Relaxed structures: TiO2

The outermost plane of O on both faces of a (001) film of TiO2 was replaced by S or Se. The film has 18 atoms in its cell. They relaxed, at the in-plane lattice that an earlier step gave it.

A (001) film of TiO2, about 9 Å thick, relaxed in PBE (Quantum ESPRESSO):
18
Lattice="4.646 0 0 0 4.646 0 0 0 20.4129" pbc="T T F"
O 1.318 1.318 6.365
O 3.328 3.328 6.365
Ti 0 0 6.811
Ti 2.323 2.323 7.517
O 3.695 0.951 7.973
O 0.951 3.695 7.973
O 1.386 1.386 9.408
O 3.26 3.26 9.408
Ti 0 0 9.773
Ti 2.323 2.323 10.64
O 3.709 0.937 11.005
O 0.937 3.709 11.005
O 1.372 1.372 12.44
O 3.274 3.274 12.44
Ti 0 0 12.895
Ti 2.323 2.323 13.602
O 3.641 1.005 14.048
O 1.005 3.641 14.048

A (001) film of TiO2, about 9 Å thick, with S for the outermost O, relaxed in PBE (Quantum ESPRESSO):
18
Lattice="4.646 0 0 0 4.646 0 0 0 20.6829" pbc="T T F"
S 1.348 1.348 5.82
S 3.298 3.298 5.82
Ti 0 0 6.951
Ti 2.323 2.323 7.743
O 3.679 0.967 8.154
O 0.967 3.679 8.154
O 1.391 1.391 9.537
O 3.255 3.255 9.537
Ti 0 0 9.88
Ti 2.323 2.323 10.803
O 3.714 0.932 11.146
O 0.932 3.714 11.146
O 1.356 1.356 12.529
O 3.29 3.29 12.529
Ti 0 0 12.94
Ti 2.323 2.323 13.732
S 3.671 0.975 14.863
S 0.975 3.671 14.863

A (001) film of TiO2, about 9 Å thick, with Se for the outermost O, spin-polarized, relaxed in PBE (Quantum ESPRESSO):
18
Lattice="4.646 0 0 0 4.646 0 0 0 20.6829" pbc="T T F"
Se 1.299 1.299 5.476
Se 3.347 3.347 5.476
Ti 0 0 6.906
Ti 2.323 2.323 7.974
O 3.681 0.965 8.139
O 0.965 3.681 8.139
O 1.38 1.38 9.529
O 3.266 3.266 9.529
Ti 0 0 9.823
Ti 2.323 2.323 10.86
O 3.703 0.943 11.153
O 0.943 3.703 11.153
O 1.358 1.358 12.543
O 3.288 3.288 12.543
Ti 0 0 12.709
Ti 2.323 2.323 13.777
Se 3.622 1.024 15.207
Se 1.024 3.622 15.207
